Relaxed structures: GeSiO4

In GeSiO4, every Ge atom was replaced by Zr or Sn. Each began in the structure of GeSiO4, and the atoms and the lattice relaxed within its symmetry.

ZrSiO4 (P321), unstable to distortion according to a learned potential, relaxed in PBEsol (VASP):
{"group": "P321", "cell": {"a": 5.33, "c": 9.934}, "sites": [["O", "2d", "1/3", "2/3", 0.2162], ["O", "3e", 0, 0.4999, 0], ["O", "3f", 0, 0.655, 0.5], ["Si", "2d", "1/3", "2/3", 0.0529], ["Zr", "2d", "1/3", "2/3", 0.414]]}

ZrSiO4 (P321), held on the lattice of GeSiO4, relaxed in PBEsol (VASP):
{"group": "P321", "cell": {"a": 5.114, "c": 8.91}, "sites": [["O", "2d", "1/3", "2/3", 0.2213], ["O", "3e", 0, 0.3994, 0], ["O", "3f", 0, 0.705, 0.5], ["Si", "2d", "1/3", "2/3", 0.0454], ["Zr", "2d", "1/3", "2/3", 0.43]]}
